Monoclinic GaSb3STe2Se3 from first principles

GaSb3STe2Se3 was modelled from BiSb3STe5 (Cm; itself made from Sb2Te3 by substitution) by replacing 60% of the Te by Se in an ordered pattern, then replacing Bi by Ga.

Method
Structure relaxed by PBE+D3(BJ) in a DFT program.

Computing times, on virtual CPUs of a shared Intel Xeon (Granite Rapids) server
Method | k-points | One run
PBE+D3(BJ) | 9×9×4 | 4.5 min on 4 CPUs
One run is the wall time to compute the 10-atom cell from scratch, at fixed geometry with those k-points, plus any analysis of its bands, orbitals and charges, which differs between methods.

A machine-learned potential finds that this structure, once disturbed, distorts and gains at least 43 meV per atom. Spin-orbit coupling is left out of the properties listed below, though the crystal holds Te. The formation energy's elemental references include the S8 molecule.

Structure
The crystal is monoclinic (Cm). Its primitive cell in POSCAR format:
GaSb3STe2Se3
1.0
7.2577 -1.9547 -0.2759
7.2577 1.9547 -0.2759
-1.301 0 9.645
S Sb Se Te Ga
1 3 3 2 1
Direct
0.1516 0.1516 0.6709
0.9905 0.9905 0.2246
0.011 0.011 0.7884
0.7591 0.7591 0.8116
0.8277 0.8277 0.3282
0.5738 0.5738 0.3847
0.3735 0.3735 0.989
0.4039 0.4039 0.6149
0.6409 0.6409 0.0289
0.2681 0.2681 0.1588

Ga has 3 Se at 2.44 to 2.61 and 2 Te at 2.83 Å.

Properties
Band gap (eV): PBE+D3(BJ) gives 0.16
Formation energy (eV/atom): PBE+D3(BJ) gives −0.204
Volume per atom (Å³): PBE+D3(BJ) gives 27.23